Relaxed structures: Ba2H3NO6

A uniaxial stress strained Ba2H3NO6 along [0001]. Positive strain is tensile. The atoms and the rest of the lattice relaxed, so that the only stress is the imposed one.

Ba2H3NO6 (P-62m), relaxed in PBE+D3(BJ) (GPAW):
{"group": "P-62m", "cell": {"a": 6.979, "c": 3.818}, "sites": [["Ba", "2d", "1/3", "2/3", 0.5], ["H", "3f", 0, 0.3087, 0], ["N", "1b", 0, 0, 0.5], ["O", "3f", 0, 0.4484, 0], ["O", "3g", 0, 0.8191, 0.5]]}

Ba2H3NO6 (P-62m), relaxed in PBE+D4 (CP2K):
{"group": "P-62m", "cell": {"a": 7.029, "c": 3.837}, "sites": [["Ba", "2d", "1/3", "2/3", 0.5], ["H", "3f", 0, 0.308, 0], ["N", "1b", 0, 0, 0.5], ["O", "3f", 0, 0.4475, 0], ["O", "3g", 0, 0.8187, 0.5]]}

Ba2H3NO6 (P-62m), -1% uniaxial strain along [0001], relaxed in PBEsol (VASP):
{"group": "P-62m", "cell": {"a": 6.909, "c": 3.72}, "sites": [["Ba", "2d", "1/3", "2/3", 0.5], ["H", "3f", 0, 0.3066, 0], ["N", "1b", 0, 0, 0.5], ["O", "3f", 0, 0.4484, 0], ["O", "3g", 0, 0.8172, 0.5]]}

Ba2H3NO6 (P-62m), -1% uniaxial strain along [0001], relaxed in r2SCAN (VASP):
{"group": "P-62m", "cell": {"a": 6.951, "c": 3.761}, "sites": [["Ba", "2d", "1/3", "2/3", 0.5], ["H", "3f", 0, 0.3073, 0], ["N", "1b", 0, 0, 0.5], ["O", "3f", 0, 0.4468, 0], ["O", "3g", 0, 0.8185, 0.5]]}

Ba2H3NO6 (P-62m), -1% uniaxial strain along [0001], relaxed in PBE+D4 (CP2K):
{"group": "P-62m", "cell": {"a": 7.044, "c": 3.799}, "sites": [["Ba", "2d", "1/3", "2/3", 0.5], ["H", "3f", 0, 0.3077, 0], ["N", "1b", 0, 0, 0.5], ["O", "3f", 0, 0.4469, 0], ["O", "3g", 0, 0.819, 0.5]]}

Ba2H3NO6 (P-62m), +1% uniaxial strain along [0001], relaxed in PBEsol (VASP):
{"group": "P-62m", "cell": {"a": 6.875, "c": 3.795}, "sites": [["Ba", "2d", "1/3", "2/3", 0.5], ["H", "3f", 0, 0.3072, 0], ["N", "1b", 0, 0, 0.5], ["O", "3f", 0, 0.4497, 0], ["O", "3g", 0, 0.8163, 0.5]]}

Ba2H3NO6 (P-62m), +1% uniaxial strain along [0001], relaxed in r2SCAN (VASP):
{"group": "P-62m", "cell": {"a": 6.917, "c": 3.837}, "sites": [["Ba", "2d", "1/3", "2/3", 0.5], ["H", "3f", 0, 0.3078, 0], ["N", "1b", 0, 0, 0.5], ["O", "3f", 0, 0.4479, 0], ["O", "3g", 0, 0.8177, 0.5]]}

Ba2H3NO6 (P-62m), +1% uniaxial strain along [0001], relaxed in PBE+D4 (CP2K):
{"group": "P-62m", "cell": {"a": 7.015, "c": 3.875}, "sites": [["Ba", "2d", "1/3", "2/3", 0.5], ["H", "3f", 0, 0.3083, 0], ["N", "1b", 0, 0, 0.5], ["O", "3f", 0, 0.4481, 0], ["O", "3g", 0, 0.8183, 0.5]]}

Ba2H3NO6 (P-62m), +2% uniaxial strain along [0001], relaxed in PBEsol (VASP):
{"group": "P-62m", "cell": {"a": 6.859, "c": 3.833}, "sites": [["Ba", "2d", "1/3", "2/3", 0.5], ["H", "3f", 0, 0.3075, 0], ["N", "1b", 0, 0, 0.5], ["O", "3f", 0, 0.4503, 0], ["O", "3g", 0, 0.8159, 0.5]]}

Ba2H3NO6 (P-62m), +2% uniaxial strain along [0001], relaxed in PBE+D3(BJ) (GPAW):
{"group": "P-62m", "cell": {"a": 6.949, "c": 3.893}, "sites": [["Ba", "2d", "1/3", "2/3", 0.5], ["H", "3f", 0, 0.3092, 0], ["N", "1b", 0, 0, 0.5], ["O", "3f", 0, 0.4495, 0], ["O", "3g", 0, 0.8184, 0.5]]}

Ba2H3NO6 (P-62m), +2% uniaxial strain along [0001], relaxed in r2SCAN (VASP):
{"group": "P-62m", "cell": {"a": 6.902, "c": 3.875}, "sites": [["Ba", "2d", "1/3", "2/3", 0.5], ["H", "3f", 0, 0.3081, 0], ["N", "1b", 0, 0, 0.5], ["O", "3f", 0, 0.4486, 0], ["O", "3g", 0, 0.8174, 0.5]]}

Ba2H3NO6 (P-62m), +2% uniaxial strain along [0001], relaxed in PBE+D4 (CP2K):
{"group": "P-62m", "cell": {"a": 7.002, "c": 3.914}, "sites": [["Ba", "2d", "1/3", "2/3", 0.5], ["H", "3f", 0, 0.3086, 0], ["N", "1b", 0, 0, 0.5], ["O", "3f", 0, 0.4487, 0], ["O", "3g", 0, 0.818, 0.5]]}

Ba2H3NO6 (P-62m), +2% uniaxial strain along [0001], other dimensions held, relaxed in PBEsol (VASP):
{"group": "P-62m", "cell": {"a": 6.892, "c": 3.833}, "sites": [["Ba", "2d", "1/3", "2/3", 0.5], ["H", "3f", 0, 0.3089, 0], ["N", "1b", 0, 0, 0.5], ["O", "3f", 0, 0.451, 0], ["O", "3g", 0, 0.8167, 0.5]]}

Ba2H3NO6 (P-62m), +2% uniaxial strain along [0001], other dimensions held, relaxed in r2SCAN (VASP):
{"group": "P-62m", "cell": {"a": 6.934, "c": 3.875}, "sites": [["Ba", "2d", "1/3", "2/3", 0.5], ["H", "3f", 0, 0.3095, 0], ["N", "1b", 0, 0, 0.5], ["O", "3f", 0, 0.4493, 0], ["O", "3g", 0, 0.8181, 0.5]]}

Ba2H3NO6 (P-62m), +2% uniaxial strain along [0001], other dimensions held, relaxed in PBE+D4 (CP2K):
{"group": "P-62m", "cell": {"a": 7.029, "c": 3.914}, "sites": [["Ba", "2d", "1/3", "2/3", 0.5], ["H", "3f", 0, 0.3097, 0], ["N", "1b", 0, 0, 0.5], ["O", "3f", 0, 0.4493, 0], ["O", "3g", 0, 0.8186, 0.5]]}
